Relaxed structures: CaBiO2Cl

Films of CaBiO2Cl were cut with (001), (010) or (110) faces. Each has the bulk's composition, and bare surfaces. The in-plane lattice was held at the bulk's, and all atoms relaxed.

CaBiO2Cl (P21/m), relaxed in HSE06:
{"group": "P2_1/m", "cell": {"a": 6.485, "b": 4.109, "c": 7.747, "beta": 104.64}, "sites": [["Bi", "2e", 0.173, 0.75, 0.9067], ["Ca", "2e", 0.1725, 0.75, 0.4218], ["Cl", "2e", 0.4427, 0.25, 0.6826], ["O", "2e", 0.0101, 0.25, 0.3541], ["O", "2e", 0.0281, 0.25, 0.9032]]}

CaBiO2Cl (P21/m), relaxed in PBEsol:
{"group": "P2_1/m", "cell": {"a": 6.35, "b": 4.1, "c": 7.697, "beta": 104.69}, "sites": [["Bi", "2e", 0.1803, 0.75, 0.9069], ["Ca", "2e", 0.1716, 0.75, 0.4201], ["Cl", "2e", 0.4407, 0.25, 0.6858], ["O", "2e", 0.011, 0.25, 0.3571], ["O", "2e", 0.0278, 0.25, 0.9007]]}

The (001) surface of CaBiO2Cl (P21/m), 14.9 Å film, relaxed in HSE06:
20
Lattice="6.4856 0 0 0 4.1089 0 0 0 26.7017" pbc="T T F"
Ca 3.839 1.027 6.733
O 4.584 3.082 6.956
Cl 1.212 1.027 7.073
Bi 5.653 3.082 8.732
O 4.746 1.027 8.857
Bi 3.119 1.027 10.346
O 4.08 3.082 10.329
Cl 0.969 3.082 11.955
O 3.832 1.027 12.276
Ca 4.766 3.082 12.733
Ca 2.212 1.027 13.969
O 3.146 3.082 14.426
Cl 6.009 1.027 14.747
O 2.899 1.027 16.373
Bi 3.859 3.082 16.356
O 2.232 3.082 17.844
Bi 1.325 1.027 17.97
Cl 5.766 3.082 19.628
O 2.394 1.027 19.746
Ca 3.14 3.082 19.968

The (001) surface of CaBiO2Cl (P21/m), 14.9 Å film, relaxed in PBEsol:
20
Lattice="6.35 0 0 0 4.0998 0 0 0 26.7017" pbc="T T F"
Ca 3.789 1.025 6.766
O 4.537 3.075 6.935
Cl 1.188 1.025 7.238
Bi 5.575 3.075 8.76
O 4.635 1.025 8.865
Bi 2.989 1.025 10.368
O 3.974 3.075 10.357
Cl 0.963 3.075 11.938
O 3.748 1.025 12.303
Ca 4.657 3.075 12.713
Ca 2.176 1.025 13.988
O 3.085 3.075 14.399
Cl 5.869 1.025 14.764
O 2.858 1.025 16.345
Bi 3.843 3.075 16.334
O 2.197 3.075 17.837
Bi 1.257 1.025 17.942
Cl 5.644 3.075 19.464
O 2.296 1.025 19.767
Ca 3.043 3.075 19.935

The (001) surface of CaBiO2Cl (P21/m), 14.9 Å film, relaxed in r2SCAN:
20
Lattice="6.4322 0 0 0 4.1054 0 0 0 26.7017" pbc="T T F"
Ca 3.857 1.026 6.728
O 4.601 3.079 6.956
Cl 1.222 1.026 7.077
Bi 5.663 3.079 8.749
O 4.739 1.026 8.86
Bi 3.086 1.026 10.339
O 4.062 3.079 10.338
Cl 0.979 3.079 11.963
O 3.799 1.026 12.279
Ca 4.731 3.079 12.735
Ca 2.19 1.026 13.967
O 3.121 3.079 14.422
Cl 5.942 1.026 14.738
O 2.858 1.026 16.364
Bi 3.834 3.079 16.363
O 2.182 3.079 17.842
Bi 1.258 1.026 17.953
Cl 5.699 3.079 19.624
O 2.32 1.026 19.746
Ca 3.063 3.079 19.973

The (010) surface of CaBiO2Cl (P21/m), 10.2 Å film, relaxed in HSE06:
25
Lattice="7.7476 -0.0108 0 -1.6329 6.2767 0 0 0 21.1989" pbc="T T F"
O 5.012 0.085 6.469
O -0.851 6.215 6.501
Ca 2.913 0.966 6.597
Bi 6.765 1.12 6.623
Cl 1.617 3.38 6.678
O 6.905 0.236 8.539
Bi -0.659 5.199 8.468
Ca 3.131 5.151 8.498
O 2.742 0.004 8.568
Cl 4.64 2.778 8.555
Ca 2.976 1.027 10.599
Bi 6.716 1.101 10.599
Cl 1.573 3.451 10.599
O -0.905 6.08 10.599
O 3.398 6.179 10.599
O 2.742 0.004 12.631
Cl 4.64 2.778 12.644
O 6.905 0.236 12.66
Bi -0.659 5.199 12.731
Ca 3.131 5.151 12.701
Cl 1.617 3.38 14.521
Ca 2.913 0.966 14.602
Bi 6.765 1.12 14.576
O 5.012 0.085 14.73
O -0.851 6.215 14.698

The (010) surface of CaBiO2Cl (P21/m), 10.2 Å film, relaxed in PBEsol:
25
Lattice="7.6972 0.0026 0 -1.6118 6.142 0 0 0 21.1989" pbc="T T F"
O 4.957 0.072 6.46
O -0.815 6.051 6.482
Ca 2.882 0.944 6.599
Bi 6.723 1.124 6.618
Cl 1.549 3.315 6.786
O 6.851 0.23 8.547
Bi -0.622 5.04 8.478
Ca 3.136 5.066 8.512
O 2.75 0.033 8.571
Cl 4.649 2.73 8.553
Ca 2.945 1.022 10.599
Bi 6.677 1.138 10.599
Cl 1.545 3.419 10.599
O -0.857 5.955 10.599
O 3.367 6.065 10.599
O 2.75 0.033 12.628
Cl 4.649 2.73 12.646
O 6.851 0.23 12.652
Bi -0.622 5.04 12.72
Ca 3.136 5.066 12.687
Cl 1.549 3.315 14.413
Ca 2.882 0.944 14.6
Bi 6.723 1.124 14.581
O 4.957 0.072 14.739
O -0.815 6.051 14.717

The (010) surface of CaBiO2Cl (P21/m), 10.2 Å film, relaxed in r2SCAN:
25
Lattice="7.7593 -0.0173 0 -1.6406 6.2194 0 0 0 21.1989" pbc="T T F"
O 5.015 0.067 6.467
O -0.849 6.143 6.491
Ca 2.918 0.95 6.592
Bi 6.779 1.11 6.613
Cl 1.602 3.358 6.713
O 6.913 0.226 8.541
Bi -0.659 5.128 8.475
Ca 3.134 5.104 8.508
O 2.752 0.006 8.57
Cl 4.627 2.734 8.569
Ca 2.984 1.032 10.599
Bi 6.731 1.115 10.599
Cl 1.57 3.448 10.599
O -0.898 6.033 10.599
O 3.396 6.128 10.599
O 2.752 0.006 12.629
Cl 4.627 2.734 12.63
O 6.913 0.226 12.658
Bi -0.659 5.128 12.724
Ca 3.134 5.104 12.691
Cl 1.602 3.358 14.485
Ca 2.918 0.95 14.607
Bi 6.779 1.11 14.586
O 5.015 0.067 14.732
O -0.849 6.143 14.708

The (110) surface of CaBiO2Cl (P21/m), 10.2 Å film, relaxed in HSE06:
30
Lattice="7.7476 -0.009 0 -1.6329 7.5015 0 0 0 21.9281" pbc="T T F"
Cl 1.743 5.957 6.571
O 6.939 1.779 6.672
O 2.702 1.884 6.685
Bi 1.033 0.919 7.35
Ca 4.718 0.906 7.264
Bi 6.79 3.678 7.732
Ca 2.902 3.835 7.86
O 4.972 2.908 8.356
O 0.804 2.647 8.6
Cl 4.592 6.395 8.641
Cl 3.193 0.617 9.93
O -0.775 4.159 9.983
O 2.694 4.105 10.117
Ca 4.755 3.151 10.673
Bi 0.996 3.16 10.822
Bi -1.006 6.084 11.106
Ca 2.982 6.085 11.255
O 5.043 5.13 11.811
O 0.764 5.085 11.945
Cl 6.177 1.116 11.998
Cl 3.145 2.84 13.287
O -0.814 6.598 13.328
O 2.765 6.327 13.572
Ca 4.836 5.401 14.068
Bi 0.947 5.557 14.196
Bi 0.589 0.824 14.578
Ca 4.651 0.828 14.664
O 5.035 7.352 15.243
O 0.798 7.456 15.256
Cl 5.994 3.278 15.357

The (110) surface of CaBiO2Cl (P21/m), 10.2 Å film, relaxed in PBEsol:
30
Lattice="7.6972 0.0022 0 -1.6118 7.3846 0 0 0 21.9281" pbc="T T F"
O 6.883 1.683 6.692
O 2.714 1.797 6.697
Cl 1.641 5.826 6.698
Ca 4.706 0.848 7.296
Bi 1.047 0.81 7.388
Bi 6.755 3.611 7.744
Ca 2.877 3.725 7.894
O 4.923 2.824 8.38
O 0.827 2.572 8.626
Cl 4.586 6.247 8.645
Cl 3.147 0.616 9.947
O -0.782 4.073 9.993
O 2.708 4.032 10.128
Ca 4.743 3.108 10.674
Bi 1.007 3.07 10.854
Bi -1.004 6.033 11.075
Ca 2.957 5.997 11.254
O 4.991 5.074 11.8
O 0.784 5.03 11.935
Cl 6.164 1.105 11.981
Cl 3.114 2.858 13.283
O -0.824 6.531 13.302
O 2.776 6.282 13.549
Ca 4.823 5.38 14.034
Bi 0.945 5.494 14.184
Bi 0.568 0.908 14.54
Ca 4.606 0.873 14.632
O 2.428 0.038 15.236
Cl 6.059 3.279 15.23
O 4.986 7.308 15.231

The (110) surface of CaBiO2Cl (P21/m), 10.2 Å film, relaxed in r2SCAN:
30
Lattice="7.7593 -0.0144 0 -1.6406 7.4521 0 0 0 21.9281" pbc="T T F"
Cl 1.696 5.892 6.607
O 6.934 1.722 6.683
O 2.704 1.84 6.689
Ca 4.72 0.87 7.274
Bi 1.032 0.865 7.364
Bi 6.797 3.642 7.732
Ca 2.898 3.788 7.873
O 4.966 2.87 8.359
O 0.809 2.61 8.61
Cl 4.574 6.317 8.648
Cl 3.202 0.618 9.933
O -0.788 4.119 9.987
O 2.7 4.065 10.125
Ca 4.761 3.122 10.673
Bi 0.995 3.116 10.836
Bi -1.012 6.066 11.092
Ca 2.982 6.046 11.255
O 5.042 5.103 11.804
O 0.771 5.063 11.941
Cl 6.181 1.097 11.995
Cl 3.169 2.851 13.28
O -0.826 6.572 13.318
O 2.776 6.298 13.569
Ca 4.844 5.379 14.056
Bi 0.945 5.526 14.196
Bi 0.592 0.864 14.564
Ca 4.663 0.845 14.654
O 5.038 7.327 15.239
O 0.808 7.446 15.245
Cl 6.046 3.275 15.321
